Relaxed structures: RuCoSi2

In RuCoSi2, every Co atom was replaced by Ni or Ir. Each began in the structure of RuCoSi2, and the atoms and the lattice relaxed within its symmetry.

RuCoSi2 (P4/mmm), relaxed in r2SCAN (VASP):
{"group": "P4/mmm", "cell": {"a": 2.878, "c": 5.52}, "sites": [["Co", "1b", 0, 0, 0.5], ["Ru", "1a", 0, 0, 0], ["Si", "2h", 0.5, 0.5, 0.2674]]}

RuCoSi2 (P4/mmm), relaxed in AM05 (Quantum ESPRESSO):
{"group": "P4/mmm", "cell": {"a": 2.868, "c": 5.514}, "sites": [["Co", "1b", 0, 0, 0.5], ["Ru", "1a", 0, 0, 0], ["Si", "2h", 0.5, 0.5, 0.2662]]}

RuCoSi2 (P4/mmm), relaxed in SCAN (VASP):
{"group": "P4/mmm", "cell": {"a": 2.857, "c": 5.508}, "sites": [["Co", "1b", 0, 0, 0.5], ["Ru", "1a", 0, 0, 0], ["Si", "2h", 0.5, 0.5, 0.2655]]}

RuNiSi2 (P4/mmm), relaxed in r2SCAN (VASP):
{"group": "P4/mmm", "cell": {"a": 2.908, "c": 5.529}, "sites": [["Ni", "1b", 0, 0, 0.5], ["Ru", "1a", 0, 0, 0], ["Si", "2h", 0.5, 0.5, 0.266]]}

RuNiSi2 (P4/mmm), relaxed in AM05 (Quantum ESPRESSO):
{"group": "P4/mmm", "cell": {"a": 2.902, "c": 5.511}, "sites": [["Ni", "1b", 0, 0, 0.5], ["Ru", "1a", 0, 0, 0], ["Si", "2h", 0.5, 0.5, 0.2647]]}

RuNiSi2 (P4/mmm), relaxed in SCAN (VASP):
{"group": "P4/mmm", "cell": {"a": 2.883, "c": 5.539}, "sites": [["Ni", "1b", 0, 0, 0.5], ["Ru", "1a", 0, 0, 0], ["Si", "2h", 0.5, 0.5, 0.2637]]}

RuIrSi2 (P4/mmm), relaxed in r2SCAN (VASP):
{"group": "P4/mmm", "cell": {"a": 2.992, "c": 5.743}, "sites": [["Ir", "1b", 0, 0, 0.5], ["Ru", "1a", 0, 0, 0], ["Si", "2h", 0.5, 0.5, 0.2463]]}

RuIrSi2 (P4/mmm), relaxed in PBEsol (VASP):
{"group": "P4/mmm", "cell": {"a": 2.985, "c": 5.74}, "sites": [["Ir", "1b", 0, 0, 0.5], ["Ru", "1a", 0, 0, 0], ["Si", "2h", 0.5, 0.5, 0.2456]]}

RuIrSi2 (P4/mmm), relaxed in AM05 (Quantum ESPRESSO):
{"group": "P4/mmm", "cell": {"a": 2.974, "c": 5.739}, "sites": [["Ir", "1b", 0, 0, 0.5], ["Ru", "1a", 0, 0, 0], ["Si", "2h", 0.5, 0.5, 0.2452]]}

RuIrSi2 (P4/mmm), relaxed in SCAN (VASP):
{"group": "P4/mmm", "cell": {"a": 2.967, "c": 5.686}, "sites": [["Ir", "1b", 0, 0, 0.5], ["Ru", "1a", 0, 0, 0], ["Si", "2h", 0.5, 0.5, 0.2485]]}

RuIrSi2 (P4/mmm), held on the lattice of RuCoSi2, relaxed in r2SCAN (VASP):
{"group": "P4/mmm", "cell": {"a": 2.878, "c": 5.52}, "sites": [["Ir", "1b", 0, 0, 0.5], ["Ru", "1a", 0, 0, 0], ["Si", "2h", 0.5, 0.5, 0.2452]]}

RuIrSi2 (P4/mmm), held on the lattice of RuCoSi2, relaxed in PBEsol (VASP):
{"group": "P4/mmm", "cell": {"a": 2.875, "c": 5.525}, "sites": [["Ir", "1b", 0, 0, 0.5], ["Ru", "1a", 0, 0, 0], ["Si", "2h", 0.5, 0.5, 0.2446]]}

RuIrSi2 (P4/mmm), held on the lattice of RuCoSi2, relaxed in AM05 (Quantum ESPRESSO):
{"group": "P4/mmm", "cell": {"a": 2.868, "c": 5.513}, "sites": [["Ir", "1b", 0, 0, 0.5], ["Ru", "1a", 0, 0, 0], ["Si", "2h", 0.5, 0.5, 0.2446]]}

RuIrSi2 (P4/mmm), held on the lattice of RuCoSi2, relaxed in SCAN (VASP):
{"group": "P4/mmm", "cell": {"a": 2.857, "c": 5.508}, "sites": [["Ir", "1b", 0, 0, 0.5], ["Ru", "1a", 0, 0, 0], ["Si", "2h", 0.5, 0.5, 0.2471]]}
